Orthorhombic Au2Ga from first principles

Au2Ga was derived from Au2Al (Pnma) by replacing Al by Ga.

Structure relaxed by r2SCAN in our DFT code. Relaxed separately: the hybrid HSE06 (our DFT code), PBEsol (our DFT code) and the machine-learned potential PET-OMat-S.

Computing times, on virtual CPUs of a shared AMD EPYC server
Method | k-points | One run
r2SCAN (our DFT code) | 5×9×4 | 1.9 min on 1 CPU
r2SCAN (VASP) | 5×9×4 | not given
PBEsol (our DFT code) | 5×9×4 | 62 s on 1 CPU
OFR2 (VASP) | 5×9×4 | not given
HSE12 (our DFT code) | 5×9×4 | 84 s on 8 CPUs
HSE06 (our DFT code) | 5×9×4 | 70 s on 8 CPUs
PET-OMat-S | n/a | under 1 s on 1 CPU
One run is the wall time to compute the 12-atom cell from scratch, at fixed geometry with those k-points, plus any analysis of its bands, orbitals and charges, which differs between methods.

A machine-learned potential finds that this structure, once disturbed, distorts and gains at least 63 meV per atom. HSE06 tends to make a metal's bands too wide and its moments too large, so a GGA is often nearer to measurement. The density of states is a broadened average over interpolated bands, and can be 20% or more from the value at the Fermi level itself.

Orthorhombic, Pnma (No. 62), with a = 7.067 Å, b = 3.423 Å, c = 8.725 Å
Ga 4c (0.188, 1/4, 0.260)
Au 4c (0.047, 1/4, 0.872), 4c (0.147, 1/4, 0.552)

Formation energy (eV/atom): r2SCAN gives −0.112, HSE06 gives −0.137, PBEsol gives −0.150, PET-OMat-S gives −0.143
Volume per atom (Å³): r2SCAN gives 17.59, HSE06 gives 17.18, PBEsol gives 16.76, PET-OMat-S gives 18.01
Density of states within 0.4 eV of E_F (states/eV per atom): r2SCAN gives 0.25, HSE06 gives 0.21, PBEsol gives 0.25

It has no band gap in r2SCAN. It has none in HSE12 or HSE06 either.

At 0 K, PET-OMat-S finds almost no stiffness against one strain.